Relaxed structures: Hf4AuZn3

One point defect at a time was put into Hf4AuZn3: Hf-on-Zn antisite (site 1 of 3); Hf vacancy (next to 4 Au, 6 Hf and 3 Zn); Au interstitial. The perfect cell has 32 atoms. Its lattice was held, and the atoms relaxed.

A neutral Hf-on-Zn antisite (site 1 of 3) in Hf4AuZn3 (Pmm2), 32-atom cell, relaxed in r2SCAN:
{"group": "Fmm2", "cell": {"a": 8.312, "b": 13.2, "c": 21.575}, "sites": [["Au", "8b", 0.25, 0.25, 0.1152], ["Au", "8d", 0.2453, 0, 0.618], ["Hf", "4a", 0, 0, 0.0408], ["Hf", "4a", 0, 0, 0.4071], ["Hf", "4a", 0, 0, 0.9057], ["Hf", "8b", 0.25, 0.25, 0.2509], ["Hf", "8c", 0, 0.125, 0.6643], ["Hf", "8c", 0, 0.129, 0.1662], ["Hf", "8c", 0, 0.2462, 0.9128], ["Hf", "8d", 0.2499, 0, 0.253], ["Hf", "16e", 0.236, 0.129, 0.4954], ["Zn", "4a", 0, 0, 0.5428], ["Zn", "8c", 0, 0.1256, 0.7956], ["Zn", "8c", 0, 0.1272, 0.296], ["Zn", "8c", 0, 0.2396, 0.043], ["Zn", "16e", 0.2479, 0.1293, 0.3637]]}

A neutral Hf-on-Zn antisite (site 1 of 3) in Hf4AuZn3 (Pmm2), 32-atom cell, relaxed in PBEsol:
{"group": "Fmm2", "cell": {"a": 8.282, "b": 13.038, "c": 21.457}, "sites": [["Au", "8b", 0.25, 0.25, 0.1151], ["Au", "8d", 0.2463, 0, 0.6179], ["Hf", "4a", 0, 0, 0.0395], ["Hf", "4a", 0, 0, 0.408], ["Hf", "4a", 0, 0, 0.905], ["Hf", "8b", 0.25, 0.25, 0.2501], ["Hf", "8c", 0, 0.1249, 0.6642], ["Hf", "8c", 0, 0.1282, 0.1667], ["Hf", "8c", 0, 0.2464, 0.9136], ["Hf", "8d", 0.2495, 0, 0.7529], ["Hf", "16e", 0.2368, 0.129, 0.4951], ["Zn", "4a", 0, 0, 0.5429], ["Zn", "8c", 0, 0.1272, 0.7956], ["Zn", "8c", 0, 0.1276, 0.2963], ["Zn", "8c", 0, 0.2399, 0.0434], ["Zn", "16e", 0.2479, 0.1301, 0.3638]]}

A neutral Hf vacancy (next to 4 Au, 6 Hf and 3 Zn) in Hf4AuZn3 (Pmm2), 32-atom cell, relaxed in r2SCAN:
{"group": "Fmm2", "cell": {"a": 8.312, "b": 13.2, "c": 21.575}, "sites": [["Au", "16e", 0.2466, 0.1184, 0.2416], ["Hf", "4a", 0, 0, 0.7912], ["Hf", "8b", 0.25, 0.25, 0.1246], ["Hf", "8c", 0, 0.1258, 0.5381], ["Hf", "8c", 0, 0.1262, 0.0348], ["Hf", "8c", 0, 0.2498, 0.7856], ["Hf", "8d", 0.2396, 0, 0.1208], ["Hf", "16e", 0.239, 0.1266, 0.8754], ["Zn", "4a", 0, 0, 0.4191], ["Zn", "4a", 0, 0, 0.9223], ["Zn", "8b", 0.25, 0.25, 0.4895], ["Zn", "8c", 0, 0.1165, 0.6661], ["Zn", "8c", 0, 0.1296, 0.1681], ["Zn", "8c", 0, 0.2394, 0.42], ["Zn", "8d", 0.2471, 0, 0.4885]]}

A neutral Hf vacancy (next to 4 Au, 6 Hf and 3 Zn) in Hf4AuZn3 (Pmm2), 32-atom cell, relaxed in PBEsol:
{"group": "Fmm2", "cell": {"a": 8.282, "b": 13.038, "c": 21.457}, "sites": [["Au", "16e", 0.2467, 0.1173, 0.2414], ["Hf", "4a", 0, 0, 0.7921], ["Hf", "8b", 0.25, 0.25, 0.1246], ["Hf", "8c", 0, 0.1261, 0.5386], ["Hf", "8c", 0, 0.1262, 0.0355], ["Hf", "8c", 0, 0.2491, 0.2855], ["Hf", "8d", 0.2407, 0, 0.1198], ["Hf", "16e", 0.2387, 0.1271, 0.8749], ["Zn", "4a", 0, 0, 0.4184], ["Zn", "4a", 0, 0, 0.9228], ["Zn", "8b", 0.25, 0.25, 0.4898], ["Zn", "8c", 0, 0.1162, "2/3"], ["Zn", "8c", 0, 0.1271, 0.1682], ["Zn", "8c", 0, 0.2391, 0.4202], ["Zn", "8d", 0.2467, 0, 0.4883]]}
